Relaxed structures from a DFT study of interstitial Ta in GaN (P63mc)

They can include metastable forms and reference structures, such as a clean host or a free molecule. Learned potentials proposed many of the starting structures, and made any amorphous part.

A periodic cell (Ga36N36Ta, charge +3), relaxed in r2SCAN:
73
Lattice="9.5516 0 0 4.7758 8.2719 0 0 0 10.3689" pbc="T T T"
Ga 3.165 1.872 0.029
Ga 6.33 1.868 0.01
Ga 4.739 4.605 0.027
Ga 7.927 4.627 0.003
Ga 9.518 7.377 0.002
Ta 5.216 8.015 0.897
N 6.38 1.831 1.949
N 9.604 1.758 1.9
N 7.961 4.598 1.948
N 11.157 4.587 1.937
N 12.831 7.349 1.889
N 9.55 7.351 1.95
N 3.207 1.843 1.979
N 4.783 4.571 1.977
N 6.344 7.369 2.257
Ga 4.797 0.923 2.603
Ga 7.929 0.937 2.636
Ga 3.189 3.672 2.614
Ga 6.376 3.656 2.603
Ga 9.568 3.685 2.573
Ga 11.142 6.413 2.574
Ga 8.009 6.405 2.655
Ga 1.709 1.063 2.832
Ga 4.708 6.257 2.831
N 4.783 0.937 4.538
N 6.363 3.669 4.539
N 9.567 3.66 4.505
N 11.17 6.436 4.505
N 7.967 0.919 4.556
N 3.194 3.676 4.554
N 7.974 6.43 4.597
N 1.606 0.935 4.702
N 4.775 6.419 4.701
Ga 7.962 4.559 5.139
Ga 9.589 7.378 5.138
Ga 6.366 1.844 5.2
Ga 3.234 1.866 5.245
Ga 9.527 1.861 5.216
Ga 4.783 4.544 5.246
Ga 11.154 4.595 5.161
Ga 12.709 7.37 5.216
Ga 6.391 7.344 5.251
N 7.946 4.537 7.067
N 11.143 4.594 7.109
N 9.591 7.394 7.064
N 6.356 1.844 7.154
N 3.194 1.855 7.175
N 9.52 1.855 7.155
N 4.766 4.574 7.176
N 12.704 7.37 7.155
N 6.382 7.342 7.318
Ga 8.115 6.342 7.586
Ga 1.578 1.02 7.731
Ga 9.546 3.707 7.729
Ga 4.681 6.392 7.734
Ga 11.111 6.423 7.726
Ga 4.775 0.923 7.791
Ga 7.934 0.932 7.773
Ga 3.169 3.683 7.806
Ga 6.364 3.672 7.792
N 8.168 6.324 9.531
Ga 6.6 7.233 9.494
N 4.742 0.934 9.747
N 1.51 1.044 9.748
N 6.343 3.711 9.747
N 9.519 3.797 9.675
N 11.025 6.406 9.674
N 4.624 6.452 9.748
N 7.956 0.924 9.756
N 3.163 3.69 9.751
Ga 9.47 2.07 10.247
Ga 12.497 7.313 10.242
Ga 11.135 4.605 10.362

A periodic cell (Ga36N36Ta, charge +1), relaxed in r2SCAN:
73
Lattice="9.5516 0 0 4.7758 8.2719 0 0 0 10.3689" pbc="T T T"
Ga 3.218 1.862 0.046
Ga 6.377 1.871 0.014
Ga 7.991 4.604 0.02
Ga 11.179 4.605 0.004
Ga 4.807 4.668 0.071
Ta 5.102 8.156 1.42
N 6.45 6.759 1.454
N 9.4 1.863 1.838
N 12.698 7.415 1.829
N 9.568 7.36 1.932
N 3.249 1.899 2
N 6.325 1.869 1.955
N 8.034 4.524 1.958
N 4.769 4.593 2.03
N 11.17 4.594 1.953
Ga 7.993 6.379 2.501
Ga 4.787 0.926 2.601
Ga 9.596 3.645 2.582
Ga 3.207 3.695 2.639
Ga 6.39 3.693 2.59
Ga 11.157 6.435 2.563
Ga 7.832 0.996 2.681
Ga 1.831 0.958 2.891
Ga 4.83 6.287 2.919
N 4.802 0.943 4.547
N 6.388 3.677 4.542
N 9.588 3.676 4.529
N 11.171 6.441 4.507
N 7.953 6.458 4.479
N 7.973 0.938 4.586
N 3.213 3.689 4.582
N 1.671 0.991 4.775
N 4.795 6.382 4.793
Ga 7.979 4.6 5.129
Ga 9.571 7.371 5.123
Ga 6.378 1.859 5.217
Ga 9.568 1.869 5.226
Ga 11.173 4.605 5.182
Ga 6.406 7.374 5.238
Ga 12.727 7.367 5.205
Ga 3.274 1.893 5.297
Ga 4.808 4.528 5.282
N 7.975 4.573 7.071
N 11.18 4.595 7.124
N 9.587 7.384 7.062
N 12.72 7.373 7.133
N 3.236 1.868 7.217
N 6.374 1.861 7.156
N 9.565 1.852 7.169
N 4.799 4.566 7.198
N 6.405 7.354 7.201
Ga 8.055 6.398 7.647
Ga 7.958 0.936 7.744
Ga 9.575 3.712 7.734
Ga 4.751 6.423 7.7
Ga 11.133 6.429 7.724
Ga 4.806 0.92 7.805
Ga 1.629 0.956 7.761
Ga 6.397 3.687 7.818
Ga 3.207 3.693 7.851
N 8.137 6.357 9.565
N 4.731 6.458 9.645
N 1.641 0.939 9.75
N 7.953 0.949 9.688
N 9.586 3.743 9.677
N 11.11 6.41 9.664
N 4.801 0.932 9.751
N 3.227 3.703 9.79
N 6.387 3.717 9.767
Ga 6.528 7.205 9.915
Ga 9.529 1.958 10.198
Ga 12.63 7.352 10.207
Ga 9.58 7.37 10.351

A periodic cell (Ga36N36Ta, charge +1, atomic moments summing to 1.5 μB), relaxed in r2SCAN:
73
Lattice="9.5516 0 0 4.7758 8.2719 0 0 0 10.3689" pbc="T T T"
Ga 6.36 1.85 0.017
Ga 4.779 4.587 0.021
Ga 7.977 4.605 0.019
Ga 11.165 4.607 0.002
Ga 9.568 7.366 0
Ga 3.174 1.831 0.064
Ta 0.216 0.072 1.306
N 9.277 2.06 1.731
N 6.432 6.884 1.651
N 11.168 4.615 1.949
N 9.576 7.363 1.947
N 12.735 7.376 1.892
N 3.212 1.859 2.019
N 6.309 1.856 1.959
N 4.759 4.526 1.964
N 7.994 4.589 1.956
Ga 4.777 0.924 2.622
Ga 3.187 3.678 2.627
Ga 6.391 3.685 2.579
Ga 9.566 3.717 2.578
Ga 8.001 6.406 2.562
Ga 11.163 6.447 2.579
Ga 7.858 1.053 2.696
Ga 4.863 6.261 2.712
Ga 1.735 1.01 2.913
N 6.391 3.69 4.531
N 9.591 3.691 4.533
N 7.981 6.469 4.521
N 11.179 6.457 4.517
N 4.806 0.948 4.566
N 7.983 0.962 4.596
N 3.219 3.696 4.571
N 4.822 6.429 4.607
N 1.677 0.986 4.787
Ga 7.979 4.612 5.134
Ga 6.377 1.873 5.217
Ga 9.576 1.882 5.241
Ga 4.811 4.582 5.218
Ga 11.182 4.619 5.166
Ga 6.41 7.369 5.231
Ga 9.586 7.381 5.155
Ga 12.761 7.371 5.163
Ga 3.275 1.897 5.298
N 7.96 4.593 7.071
N 11.18 4.605 7.106
N 9.58 7.381 7.094
N 12.742 7.361 7.107
N 3.209 1.852 7.226
N 6.364 1.855 7.154
N 9.559 1.858 7.188
N 4.788 4.577 7.152
N 6.387 7.348 7.184
Ga 7.948 0.921 7.737
Ga 9.567 3.738 7.698
Ga 4.762 6.417 7.722
Ga 8.027 6.415 7.682
Ga 11.142 6.435 7.718
Ga 1.607 0.928 7.796
Ga 4.791 0.922 7.817
Ga 3.195 3.687 7.821
Ga 6.389 3.688 7.788
N 9.571 3.808 9.624
N 8.099 6.373 9.603
N 7.931 0.917 9.688
N 6.387 3.69 9.741
N 4.738 6.405 9.672
N 11.105 6.414 9.668
N 1.577 0.903 9.8
N 4.771 0.926 9.762
N 3.186 3.666 9.765
Ga 9.468 2.044 10.139
Ga 6.502 7.148 10.083
Ga 12.636 7.306 10.218

A periodic cell (Ga36N36Ta, charge -1), relaxed in r2SCAN:
73
Lattice="9.5516 0 0 4.7758 8.2719 0 0 0 10.3689" pbc="T T T"
Ga 4.838 4.494 0.018
Ga 11.137 4.528 0.016
Ga 8.021 4.554 0.029
Ga 9.569 7.349 0.016
Ga 3.229 1.793 0.07
Ga 6.548 1.761 0.102
N 8.963 2.249 1.114
Ta 9.384 0.383 1.329
N 12.782 7.149 1.771
N 7.917 4.728 1.947
N 6.261 7.286 1.88
N 3.252 1.811 2.017
N 6.381 1.814 2.038
N 4.782 4.493 1.957
N 11.089 4.52 1.968
N 9.562 7.363 1.96
Ga 11.149 6.403 2.54
Ga 4.834 0.915 2.64
Ga 3.173 3.646 2.592
Ga 9.417 3.565 2.589
Ga 6.421 3.667 2.592
Ga 4.775 6.263 2.634
Ga 7.928 6.509 2.571
Ga 1.603 1.174 2.826
Ga 8.099 1.522 3.048
N 3.231 3.684 4.543
N 7.972 6.494 4.526
N 11.183 6.481 4.491
N 4.811 0.936 4.589
N 6.391 3.695 4.555
N 4.807 6.426 4.556
N 1.662 0.97 4.746
N 9.614 3.79 4.749
N 7.966 0.963 4.91
Ga 4.811 4.583 5.202
Ga 7.967 4.649 5.155
Ga 11.23 4.658 5.162
Ga 6.392 7.372 5.194
Ga 9.585 7.371 5.177
Ga 12.764 7.354 5.163
Ga 3.268 1.876 5.264
Ga 6.341 1.89 5.283
Ga 9.608 1.935 5.289
N 4.819 4.533 7.138
N 7.92 4.629 7.099
N 11.263 4.611 7.097
N 6.392 7.333 7.139
N 12.767 7.264 7.106
N 9.581 7.355 7.132
N 3.254 1.84 7.196
N 6.359 1.845 7.204
N 9.594 1.854 7.288
Ga 7.94 0.836 7.647
Ga 9.589 3.813 7.574
Ga 4.814 6.366 7.716
Ga 1.681 0.887 7.751
Ga 3.227 3.668 7.83
Ga 6.41 3.662 7.834
Ga 7.992 6.428 7.772
Ga 11.155 6.406 7.753
Ga 4.817 0.907 7.869
N 9.587 3.866 9.48
N 7.946 0.709 9.578
N 4.832 6.288 9.635
N 1.664 0.896 9.717
Ga 9.544 1.992 9.694
N 11.08 6.341 9.688
N 8.005 6.417 9.708
N 4.844 0.912 9.802
N 3.208 3.631 9.775
N 6.444 3.599 9.77
Ga 12.71 7.11 10.162
Ga 6.408 7.253 10.269

A periodic cell (Ga36N36Ta, charge +5), relaxed in r2SCAN:
73
Lattice="9.5516 0 0 4.7758 8.2719 0 0 0 10.3689" pbc="T T T"
Ga 6.357 1.858 0.026
Ga 4.789 4.58 0.026
Ga 7.953 4.597 0.023
Ga 11.154 4.577 0.015
Ga 9.537 7.37 0.014
Ga 3.202 1.849 0.056
Ta 0.22 0.099 1.064
N 12.87 7.422 1.881
N 9.626 1.761 2.035
N 3.225 1.857 1.994
N 6.38 1.855 1.962
N 4.801 4.588 1.964
N 7.976 4.6 1.959
N 11.174 4.596 1.95
N 9.571 7.371 1.95
N 6.349 7.443 2.057
Ga 4.807 0.931 2.622
Ga 3.214 3.689 2.623
Ga 6.384 3.68 2.618
Ga 9.578 3.713 2.603
Ga 8.014 6.427 2.612
Ga 11.128 6.42 2.586
Ga 7.835 0.995 2.775
Ga 4.782 6.271 2.787
Ga 1.809 1.045 2.918
N 6.376 3.678 4.548
N 9.579 3.674 4.545
N 11.183 6.454 4.504
N 4.797 0.94 4.553
N 7.976 0.937 4.649
N 3.215 3.682 4.555
N 7.974 6.454 4.553
N 4.801 6.433 4.659
N 1.621 0.934 4.772
Ga 7.962 4.593 5.13
Ga 11.186 4.61 5.145
Ga 9.589 7.381 5.145
Ga 6.35 1.87 5.232
Ga 4.798 4.557 5.236
Ga 12.733 7.351 5.208
Ga 3.273 1.887 5.261
Ga 9.546 1.887 5.258
Ga 6.409 7.324 5.259
N 7.94 4.578 7.064
N 11.189 4.607 7.086
N 12.719 7.344 7.15
N 9.588 7.384 7.085
N 3.22 1.858 7.195
N 6.351 1.853 7.173
N 4.782 4.57 7.177
N 9.535 1.869 7.293
N 6.386 7.324 7.304
Ga 1.642 0.956 7.622
Ga 7.879 0.884 7.713
Ga 9.567 3.824 7.659
Ga 4.698 6.379 7.708
Ga 8.106 6.364 7.651
Ga 11.118 6.417 7.72
Ga 4.787 0.915 7.813
Ga 3.186 3.686 7.814
Ga 6.381 3.681 7.798
Ga 6.5 7.225 9.531
Ga 9.498 2.021 9.587
N 9.553 3.824 9.638
N 8.084 6.363 9.633
N 6.383 3.686 9.748
N 11.055 6.383 9.68
N 1.512 0.873 9.823
N 4.77 0.92 9.762
N 7.986 0.878 9.768
N 3.183 3.671 9.762
N 4.756 6.488 9.777
Ga 12.556 7.256 10.178

A periodic cell (Ga36N36Ta, atomic moments summing to 0.8 μB), relaxed in r2SCAN:
73
Lattice="9.5516 0 0 4.7758 8.2719 0 0 0 10.3689" pbc="T T T"
Ga 6.367 1.883 0.021
Ga 7.981 4.621 0.029
Ga 11.165 4.611 0.001
Ga 3.189 1.857 0.052
Ga 4.794 4.68 0.079
Ta 4.981 8.07 1.435
N 6.491 6.718 1.456
N 12.487 7.559 1.729
N 9.398 1.902 1.846
N 9.535 7.374 1.933
N 3.201 1.891 2.004
N 6.296 1.902 1.958
N 8.043 4.527 1.967
N 4.763 4.555 2.029
N 11.166 4.617 1.952
Ga 7.985 6.39 2.51
Ga 11.148 6.473 2.54
Ga 4.765 0.939 2.589
Ga 3.19 3.693 2.633
Ga 6.398 3.701 2.587
Ga 9.599 3.655 2.583
Ga 7.826 1.027 2.669
Ga 1.745 0.942 2.848
Ga 4.916 6.249 2.911
N 4.796 0.955 4.542
N 6.391 3.685 4.546
N 9.591 3.692 4.534
N 7.965 6.465 4.492
N 11.183 6.454 4.496
N 7.969 0.952 4.585
N 3.214 3.697 4.581
N 1.661 1 4.754
N 4.829 6.369 4.803
Ga 7.982 4.61 5.133
Ga 9.581 7.383 5.114
Ga 6.374 1.865 5.214
Ga 9.566 1.88 5.217
Ga 11.175 4.619 5.174
Ga 6.413 7.389 5.239
Ga 12.757 7.37 5.176
Ga 3.257 1.896 5.283
Ga 4.81 4.529 5.291
N 7.969 4.581 7.073
N 11.175 4.6 7.116
N 9.581 7.398 7.052
N 12.723 7.384 7.119
N 3.224 1.873 7.209
N 6.363 1.873 7.152
N 9.564 1.864 7.157
N 4.791 4.571 7.208
N 6.398 7.362 7.193
Ga 8.043 6.412 7.646
Ga 7.958 0.956 7.733
Ga 9.569 3.716 7.742
Ga 4.751 6.434 7.718
Ga 11.127 6.438 7.701
Ga 4.795 0.931 7.806
Ga 1.617 0.955 7.77
Ga 6.392 3.698 7.825
Ga 3.198 3.696 7.853
N 8.126 6.366 9.546
N 11.076 6.408 9.633
N 1.623 0.931 9.739
N 7.945 0.987 9.664
N 9.575 3.741 9.677
N 4.7 6.467 9.665
N 4.787 0.942 9.752
N 3.211 3.7 9.79
N 6.376 3.73 9.768
Ga 6.527 7.213 9.99
Ga 12.569 7.39 10.169
Ga 9.538 1.954 10.254
Ga 9.558 7.373 10.355

A periodic cell (Ga36N36Ta, charge +2, atomic moments summing to 0.7 μB), relaxed in r2SCAN:
73
Lattice="9.5516 0 0 4.7758 8.2719 0 0 0 10.3689" pbc="T T T"
Ga 6.348 1.848 0.008
Ga 4.774 4.573 0.008
Ga 7.97 4.602 0.011
Ga 11.172 4.615 0
Ga 3.173 1.833 0.063
Ta 0.304 0.126 1.333
N 9.275 2.018 1.713
N 6.38 6.943 1.665
N 7.984 4.593 1.946
N 11.173 4.618 1.947
N 9.58 7.364 1.946
N 12.834 7.405 1.916
N 3.23 1.867 2.017
N 6.311 1.85 1.951
N 4.762 4.522 1.953
Ga 4.782 0.924 2.631
Ga 3.19 3.678 2.632
Ga 6.387 3.678 2.58
Ga 9.563 3.72 2.569
Ga 8 6.406 2.56
Ga 11.165 6.448 2.581
Ga 7.83 1.048 2.709
Ga 4.815 6.228 2.725
Ga 1.793 1.042 2.965
N 6.39 3.688 4.525
N 9.589 3.684 4.52
N 7.976 6.469 4.512
N 11.181 6.458 4.511
N 4.804 0.945 4.571
N 7.985 0.963 4.596
N 3.217 3.692 4.572
N 4.822 6.429 4.606
N 1.681 0.983 4.817
Ga 7.977 4.609 5.13
Ga 6.374 1.874 5.218
Ga 9.574 1.885 5.25
Ga 4.81 4.574 5.219
Ga 11.181 4.618 5.164
Ga 6.412 7.362 5.243
Ga 9.586 7.378 5.158
Ga 12.757 7.37 5.167
Ga 3.284 1.899 5.321
N 6.356 1.854 7.15
N 4.786 4.568 7.146
N 7.96 4.593 7.069
N 11.178 4.609 7.106
N 9.581 7.377 7.098
N 12.739 7.358 7.103
N 3.202 1.848 7.244
N 9.553 1.86 7.199
N 6.387 7.343 7.2
Ga 7.934 0.916 7.717
Ga 9.568 3.746 7.694
Ga 4.753 6.405 7.7
Ga 8.035 6.41 7.683
Ga 11.146 6.436 7.729
Ga 1.599 0.926 7.788
Ga 4.789 0.919 7.817
Ga 3.191 3.687 7.819
Ga 6.387 3.685 7.781
N 9.572 3.817 9.629
N 4.739 6.388 9.648
N 8.096 6.377 9.619
N 7.918 0.917 9.669
N 6.386 3.686 9.736
N 11.13 6.429 9.688
N 1.54 0.89 9.843
N 4.76 0.924 9.762
N 3.179 3.66 9.764
Ga 6.477 7.125 10.017
Ga 9.421 2.05 10.079
Ga 12.678 7.321 10.217
Ga 9.579 7.369 10.368

A periodic cell (Ga36N36Ta, charge +4, atomic moments summing to 0.8 μB), relaxed in r2SCAN:
73
Lattice="9.5516 0 0 4.7758 8.2719 0 0 0 10.3689" pbc="T T T"
Ga 3.18 1.861 0.031
Ga 6.325 1.868 0.011
Ga 4.758 4.593 0.029
Ga 7.919 4.632 0.012
Ga 11.14 4.604 0.004
Ga 9.505 7.375 0.01
Ta 5.16 8.055 0.957
N 9.598 1.739 1.893
N 6.37 1.837 1.948
N 11.163 4.584 1.942
N 12.844 7.367 1.882
N 3.211 1.843 1.974
N 4.786 4.568 1.972
N 7.968 4.584 1.952
N 9.563 7.351 1.954
N 6.378 7.351 2.187
Ga 4.796 0.921 2.611
Ga 3.195 3.67 2.618
Ga 6.378 3.657 2.611
Ga 9.572 3.686 2.583
Ga 11.142 6.411 2.584
Ga 7.894 0.956 2.66
Ga 8.039 6.387 2.66
Ga 1.734 1.065 2.839
Ga 4.721 6.236 2.837
N 4.784 0.933 4.544
N 6.366 3.67 4.545
N 9.57 3.657 4.51
N 11.175 6.436 4.511
N 7.963 0.923 4.565
N 3.2 3.673 4.556
N 7.977 6.428 4.595
N 1.607 0.927 4.701
N 4.783 6.422 4.699
Ga 7.965 4.557 5.144
Ga 9.59 7.376 5.145
Ga 6.36 1.847 5.208
Ga 3.239 1.864 5.246
Ga 9.527 1.86 5.212
Ga 4.787 4.54 5.245
Ga 11.162 4.592 5.157
Ga 6.401 7.339 5.245
Ga 12.712 7.371 5.212
N 7.946 4.545 7.077
N 11.147 4.593 7.106
N 9.582 7.386 7.077
N 6.348 1.846 7.158
N 3.196 1.855 7.181
N 9.514 1.863 7.158
N 4.767 4.571 7.181
N 12.697 7.373 7.158
N 6.375 7.346 7.304
Ga 8.114 6.34 7.614
Ga 1.574 1.033 7.687
Ga 9.549 3.716 7.722
Ga 4.669 6.388 7.687
Ga 11.107 6.418 7.721
Ga 4.776 0.918 7.794
Ga 7.926 0.939 7.761
Ga 3.168 3.684 7.805
Ga 6.367 3.672 7.794
Ga 6.515 7.274 9.395
N 8.075 6.369 9.597
N 4.746 0.925 9.746
N 6.352 3.706 9.746
N 9.526 3.804 9.674
N 11.03 6.401 9.675
N 1.514 0.949 9.77
N 7.957 0.927 9.751
N 3.166 3.69 9.753
N 4.716 6.494 9.769
Ga 9.461 2.071 10.211
Ga 12.497 7.326 10.208

A periodic cell (Ga36N36Ta, charge +5), relaxed in r2SCAN:
73
Lattice="9.5516 0 0 4.7758 8.2719 0 0 0 10.3689" pbc="T T T"
Ga 3.211 1.834 0.023
Ga 6.38 1.837 0
Ga 9.605 1.865 -0.001
Ga 8.021 4.61 0
Ga 9.571 7.362 0.023
Ta 12.48 5.352 1.013
N 6.357 1.821 1.932
N 9.556 1.818 1.938
N 4.654 4.618 1.87
N 7.959 4.591 1.939
N 12.699 7.219 1.866
N 6.38 7.348 1.931
N 3.185 1.8 1.961
N 9.53 7.354 1.961
N 11.167 4.596 2.108
Ga 1.592 0.894 2.604
Ga 4.775 0.907 2.614
Ga 7.952 0.937 2.575
Ga 6.393 3.645 2.576
Ga 9.485 3.623 2.638
Ga 7.948 6.429 2.605
Ga 4.892 6.49 2.691
Ga 3.212 3.444 2.848
Ga 10.968 6.557 2.848
N 1.616 0.909 4.534
N 4.777 0.91 4.548
N 7.96 0.893 4.495
N 6.351 3.677 4.497
N 7.971 6.443 4.534
N 9.556 3.668 4.568
N 4.789 6.433 4.572
N 3.19 3.661 4.699
N 11.143 6.432 4.699
Ga 6.368 1.829 5.142
Ga 9.568 1.798 5.129
Ga 7.942 4.614 5.13
Ga 3.194 1.773 5.244
Ga 4.818 4.604 5.206
Ga 11.119 4.571 5.24
Ga 6.402 7.363 5.204
Ga 9.509 7.378 5.243
Ga 12.771 7.374 5.205
N 6.371 1.83 7.088
N 9.576 1.783 7.061
N 7.935 4.625 7.062
N 6.402 7.36 7.147
N 3.204 1.815 7.182
N 4.821 4.61 7.157
N 9.552 7.365 7.182
N 12.782 7.371 7.155
N 11.141 4.584 7.297
Ga 9.393 3.571 7.608
Ga 7.969 0.962 7.697
Ga 3.292 3.632 7.66
Ga 6.417 3.648 7.698
Ga 4.828 6.454 7.731
Ga 11.172 6.536 7.659
Ga 1.601 0.913 7.781
Ga 4.804 0.924 7.797
Ga 7.97 6.426 7.781
Ga 11.008 4.507 9.362
N 9.457 3.609 9.594
N 4.807 0.926 9.746
N 1.625 0.951 9.732
N 7.988 1.045 9.659
N 6.498 3.625 9.66
N 4.816 6.448 9.733
N 8.015 6.428 9.732
N 3.213 3.791 9.812
N 11.266 6.385 9.812
Ga 5.037 4.578 10.116
Ga 12.855 7.574 10.12
Ga 6.447 7.387 10.362

A periodic cell (Ga36N36Ta, charge +5), relaxed in r2SCAN:
73
Lattice="9.5516 0 0 4.7758 8.2719 0 0 0 10.3689" pbc="T T T"
N 7.947 4.52 1.847
N 6.303 7.37 1.846
N 3.125 1.843 1.933
N 6.394 1.842 1.905
N 9.539 1.823 1.929
N 11.123 4.529 1.934
N 4.748 4.572 1.886
N 12.756 7.36 1.907
N 9.511 7.324 2.149
Ga 4.764 1.09 2.37
Ga 7.721 6.289 2.363
Ga 11.291 6.324 2.378
Ga 7.968 0.915 2.534
Ga 6.341 3.683 2.499
Ga 4.776 6.398 2.498
Ga 1.555 0.904 2.561
Ga 9.524 3.64 2.561
Ga 3.174 3.664 2.574
Ta 9.454 7.292 4.178
N 7.818 6.349 4.442
N 1.6 0.9 4.51
N 4.813 0.932 4.54
N 7.951 0.909 4.509
N 3.174 3.665 4.518
N 6.356 3.745 4.451
N 9.542 3.688 4.509
N 4.834 6.383 4.451
N 11.184 6.449 4.53
Ga 6.451 2.012 5.04
Ga 12.932 7.331 5.041
Ga 9.57 1.846 5.148
Ga 4.752 4.577 5.144
Ga 3.127 1.859 5.203
Ga 7.955 4.54 5.179
Ga 11.138 4.529 5.201
Ga 6.322 7.372 5.179
Ga 10.924 8.141 6.257
N 6.319 1.711 7.05
N 12.605 7.369 7.049
N 3.14 1.823 7.125
N 9.539 1.825 7.079
N 4.732 4.566 7.073
N 7.927 4.56 7.097
N 11.115 4.554 7.122
N 6.326 7.333 7.098
N 9.559 7.352 7.252
Ga 6.319 3.675 7.725
Ga 4.756 6.384 7.728
Ga 7.911 6.4 7.728
Ga 1.549 0.904 7.755
Ga 8.031 0.957 7.822
Ga 9.523 3.638 7.755
Ga 3.156 3.654 7.762
Ga 4.609 0.96 7.942
Ga 11.099 6.259 7.937
N 6.333 3.645 9.648
N 1.563 0.913 9.685
N 7.947 0.906 9.713
N 9.536 3.647 9.685
N 3.16 3.658 9.694
N 4.734 6.412 9.65
N 7.934 6.413 9.699
N 4.741 0.911 9.843
N 11.125 6.398 9.837
Ga 6.38 1.845 10.32
Ga 7.94 4.545 10.26
Ga 4.746 4.573 10.302
Ga 9.507 7.318 10.296
Ga 6.319 7.354 10.26
Ga 12.748 7.351 10.324
Ga 9.543 1.828 10.35
Ga 3.105 1.851 10.353
Ga 11.119 4.515 10.353

A periodic cell (Ga36N36Ta, charge +4, atomic moments summing to 0.8 μB), relaxed in r2SCAN:
73
Lattice="9.5516 0 0 4.7758 8.2719 0 0 0 10.3689" pbc="T T T"
Ga 3.142 1.871 0.003
Ga 6.351 1.864 0.039
Ga 9.46 1.87 0.007
Ga 7.91 4.554 0.006
Ga 6.3 7.349 0.035
Ga 9.527 7.355 0.002
N 3.137 1.859 1.948
N 9.467 1.857 1.938
N 4.732 4.591 1.91
N 7.905 4.563 1.937
N 11.082 4.595 1.911
N 9.516 7.353 1.946
N 12.681 7.369 1.912
N 6.315 1.843 1.969
N 6.312 7.353 2.058
Ga 4.726 0.925 2.538
Ga 1.518 0.991 2.454
Ga 3.129 3.716 2.515
Ga 4.66 6.401 2.496
Ga 7.958 6.384 2.454
Ga 11.12 6.42 2.517
Ga 7.898 0.919 2.578
Ga 6.307 3.675 2.577
Ga 9.506 3.684 2.57
N 4.722 0.923 4.533
N 7.908 0.92 4.533
N 1.518 1.022 4.463
N 6.312 3.686 4.531
N 9.517 3.691 4.521
N 3.139 3.766 4.479
N 4.66 6.403 4.531
N 7.985 6.37 4.463
N 11.167 6.404 4.479
Ta 6.336 7.366 4.864
Ga 3.152 2 4.99
Ga 9.644 7.298 4.998
Ga 6.327 1.852 5.162
Ga 9.44 1.895 5.173
Ga 7.922 4.522 5.172
Ga 4.732 4.564 5.193
Ga 11.09 4.601 5.165
Ga 12.656 7.385 5.194
Ga 3.228 0.066 6.461
N 6.316 7.358 7.021
N 6.35 1.863 7.107
N 9.473 1.863 7.11
N 4.726 4.593 7.124
N 7.911 4.566 7.108
N 11.089 4.6 7.106
N 9.481 7.367 7.145
N 12.679 7.363 7.125
N 3.131 1.825 7.153
Ga 7.907 0.928 7.779
Ga 3.127 3.727 7.783
Ga 6.319 3.679 7.778
Ga 9.509 3.687 7.775
Ga 4.68 6.413 7.783
Ga 11.129 6.413 7.783
Ga 1.39 1.025 7.917
Ga 7.92 6.258 7.914
Ga 4.909 1.033 7.956
N 7.905 0.934 9.711
N 3.134 3.683 9.704
N 6.322 3.676 9.71
N 9.504 3.685 9.704
N 4.738 6.448 9.716
N 11.092 6.442 9.704
N 1.531 0.922 9.795
N 4.741 0.936 9.806
N 7.901 6.433 9.793
Ga 4.737 4.593 10.332
Ga 11.088 4.601 10.339
Ga 12.683 7.375 10.333

A periodic cell (Ga36N36Ta, charge +4, atomic moments summing to 0.8 μB), relaxed in r2SCAN:
73
Lattice="9.5516 0 0 4.7758 8.2719 0 0 0 10.3689" pbc="T T T"
Ga 7.967 4.623 0.007
Ta 1.572 0.932 1.706
N 9.432 1.96 1.838
N 6.398 7.223 1.829
N 3.238 1.892 1.917
N 6.294 1.894 1.898
N 4.768 4.544 1.899
N 7.959 4.618 1.948
N 11.154 4.619 1.944
N 9.558 7.383 1.944
N 12.747 7.382 1.93
Ga 7.813 0.98 2.455
Ga 4.742 6.319 2.459
Ga 4.796 0.916 2.611
Ga 3.173 3.732 2.61
Ga 6.378 3.708 2.575
Ga 9.551 3.769 2.602
Ga 8.017 6.423 2.602
Ga 11.146 6.457 2.578
Ga 0.239 0.173 3.77
N 8.079 0.943 4.503
N 4.809 0.96 4.536
N 3.215 3.724 4.536
N 6.405 3.722 4.508
N 9.583 3.736 4.541
N 8.004 6.47 4.54
N 11.16 6.468 4.515
N 4.835 6.563 4.503
N 1.593 0.946 4.824
Ga 3.237 1.896 5.197
Ga 6.386 1.902 5.158
Ga 4.818 4.617 5.157
Ga 7.986 4.637 5.171
Ga 11.175 4.65 5.179
Ga 12.67 7.338 5.246
Ga 9.592 7.391 5.178
Ga 9.587 2.051 5.4
Ga 6.541 7.314 5.395
N 6.392 1.875 7.088
N 4.799 4.634 7.087
N 7.976 4.628 7.105
N 11.162 4.642 7.113
N 9.581 7.381 7.111
N 12.749 7.385 7.14
N 3.203 1.873 7.167
N 9.556 1.895 7.295
N 6.4 7.364 7.292
Ga 4.813 0.937 7.722
Ga 3.198 3.735 7.723
Ga 6.392 3.715 7.74
Ga 7.93 0.938 7.766
Ga 1.622 0.961 7.759
Ga 9.571 3.787 7.781
Ga 4.758 6.435 7.763
Ga 8.045 6.431 7.78
Ga 11.152 6.463 7.779
N 4.806 0.925 9.675
N 7.917 0.931 9.706
N 3.183 3.742 9.677
N 6.388 3.714 9.694
N 9.568 3.78 9.709
N 4.747 6.431 9.703
N 8.037 6.432 9.707
N 11.157 6.468 9.722
N 1.582 0.939 9.963
Ga 3.338 1.956 10.212
Ga 9.395 1.983 10.171
Ga 6.397 7.183 10.171
Ga 6.347 1.888 10.315
Ga 4.788 4.596 10.316
Ga 12.731 7.374 10.333
Ga 11.163 4.651 10.365
Ga 9.586 7.381 10.365
